Zn3HgSe4 (Pm)

This crystal was derived from Cd3HgTe4 (Pm; itself made from CdTe by substitution) by replacing Te by Se, then replacing Cd by Zn.

We optimised the atoms and lattice with plane-wave PBEsol in Quantum ESPRESSO, keeping the symmetry. We then ran the hybrid HSE06+D3(BJ) (VASP) and r2SCAN+D3(BJ) (VASP) on the result. For comparison we relaxed it with the machine-learned potential PET-OMat-S+D3(BJ).

Computing times, on virtual CPUs of a shared server
Method | k-points | One run
PBEsol (Quantum ESPRESSO) | 4×6×3 | 2.3 min on 4 CPUs
r2SCAN+D3(BJ) (VASP) | 4×6×3 | not given
HSE06+D3(BJ) (VASP) | 2×3×2 | not given
PET-OMat-S+D3(BJ) | n/a | 1.8 s on 1 CPU
One run is the wall time to compute the 8-atom cell from scratch, at fixed geometry with those k-points, plus any analysis of its bands, orbitals and charges, which differs between methods.

Spin-orbit coupling is left out of the properties listed below, though the crystal holds Hg.

Monoclinic, Pm (No. 6), with a = 6.677 Å, b = 4.048 Å, c = 7.049 Å, β = 90.0°
Zn 1b (0.497, 1/2, 0.660), 1b (0.001, 1/2, 0.331), 1a (0.499, 0, 0.172)
Se 1a (0.400, 0, 0.835), 1b (0.861, 1/2, 0.647), 1b (0.369, 1/2, 0.331), 1a (0.867, 0, 0.185)
Hg 1a (0.007, 0, 0.838)

Zn has 4 Se at 2.41 to 2.47 Å; Hg has 4 Se at 2.62 Å.

Property | Method and value
Band gap (eV) | PBEsol gives 0.40, HSE06+D3(BJ) gives 1.58, r2SCAN+D3(BJ) gives 1.00
Formation energy (eV/atom) | PBEsol gives −0.525, PET-OMat-S+D3(BJ) gives −0.513
Volume per atom (Å³) | PBEsol gives 23.82, PET-OMat-S+D3(BJ) gives 24.26
Bulk modulus (GPa) | PET-OMat-S+D3(BJ) gives 58
Harmonic-mean electron mass (m_e) | PBEsol gives 0.051
Harmonic-mean hole mass (m_e) | PBEsol gives 0.13

In PBEsol the gap is direct; the valence edge is mainly Se p; the conduction edge is mainly Zn s, Se s and Hg s.

At 0 K, PET-OMat-S+D3(BJ) finds no imaginary vibration in a supercell of 32 atoms.